Relaxed structures: Al4HfZrC5

In Al4HfZrC5, one C atom in 15 (site 5 of 5) was replaced by N, Si or Cl. All runs used one cell of 33 atoms, in which the atoms and the lattice relaxed.

N substituting for C (site 5 of 5) in Al4HfZrC5 (Cm), 1 in 15, relaxed in PBE:
33
Lattice="0.0001 5.7729 0 -4.9993 2.8864 0 -1.6665 0.9622 13.7087" pbc="T T T"
Al -3.332 3.848 0.94
Al -4.999 6.737 0.94
Al -1.668 6.734 0.94
C -3.333 1.924 1.253
C -5 4.811 1.256
C -1.666 4.81 1.253
Al -3.33 1.926 3.204
Al -5.003 4.813 3.206
Al -1.666 4.807 3.204
C -3.335 3.85 4.103
C -4.997 6.737 4.103
C -1.666 6.732 4.103
Zr -4.999 2.886 5.49
Zr -1.667 2.887 5.523
Zr -3.333 5.773 5.49
C -3.33 1.926 6.893
C -5.003 4.813 6.893
C -1.666 4.807 6.893
Hf -3.363 3.866 8.162
Hf -1.666 6.7 8.162
Hf -4.969 6.753 8.162
C -4.999 2.886 9.588
C -3.333 5.773 9.588
N -1.666 2.886 9.655
Al -3.332 1.925 10.506
Al -5 4.811 10.506
Al -1.666 4.81 10.506
C -3.328 1.927 12.438
C -5.004 4.814 12.438
C -1.666 4.805 12.438
Al -4.999 2.887 12.778
Al -1.667 2.887 12.801
Al -3.333 5.773 12.778

Si substituting for C (site 5 of 5) in Al4HfZrC5 (Cm), 1 in 15, relaxed in PBE:
33
Lattice="-0.0001 5.8584 0 -5.0737 2.9293 0 -1.6912 0.9764 13.7702" pbc="T T T"
Al -1.681 0.983 0.974
Al -3.393 3.912 0.973
Al -5.074 6.823 0.974
C -3.383 1.953 1.27
C -5.074 4.882 1.254
C -1.691 4.882 1.27
Al -3.381 1.954 3.222
Al -5.075 4.883 3.213
Al -1.691 4.88 3.222
C -1.692 0.98 4.098
C -3.38 3.904 4.099
C -5.077 6.834 4.098
Zr -5.074 2.93 5.491
Zr -1.69 2.929 5.509
Zr -3.383 5.858 5.491
C -5.069 4.88 6.858
C -1.691 4.887 6.859
C -3.387 7.809 6.859
Hf -3.429 3.932 8.148
Hf -1.692 6.781 8.148
Hf -5.028 6.862 8.148
C -5.074 2.929 9.574
C -3.383 5.858 9.574
Si -1.691 2.929 9.875
Al -4.76 4.701 10.597
Al -1.691 5.245 10.597
Al -3.697 7.63 10.597
C -5.046 4.866 12.532
C -1.691 4.913 12.532
C -3.409 7.796 12.532
Al -1.691 2.929 12.768
Al -5.073 2.929 12.926
Al -3.382 5.858 12.926

Cl substituting for C (site 5 of 5) in Al4HfZrC5 (Cm), 1 in 15, relaxed in PBE:
33
Lattice="0 5.8378 0 -5.0556 2.9189 0 -1.6852 0.973 13.8697" pbc="T T T"
Al -1.679 0.975 1.056
Al -3.378 3.896 1.056
Al -5.055 6.804 1.056
C -3.369 1.946 1.28
C -5.057 4.865 1.251
C -1.685 4.864 1.28
Al -5.063 4.869 3.238
Al -3.363 1.95 3.251
Al -1.685 4.856 3.251
C -3.376 3.895 4.068
C -5.052 6.811 4.069
C -1.684 6.807 4.069
Zr -5.056 2.92 5.497
Zr -3.371 5.837 5.497
Zr -1.684 2.918 5.554
C -3.356 1.954 6.899
C -1.685 4.849 6.899
C -5.07 4.873 6.899
Hf -3.476 3.953 8.088
Hf -1.685 6.689 8.088
Hf -4.95 6.872 8.088
C -5.056 2.919 9.679
C -3.37 5.838 9.679
Cl -1.685 2.919 9.837
Al -4.575 4.587 10.767
Al -1.685 5.421 10.768
Al -3.852 7.506 10.768
C -5.043 4.858 12.601
C -1.685 4.88 12.602
C -3.383 7.776 12.602
Al -1.686 2.919 12.952
Al -5.055 2.919 13.081
Al -3.37 5.837 13.081
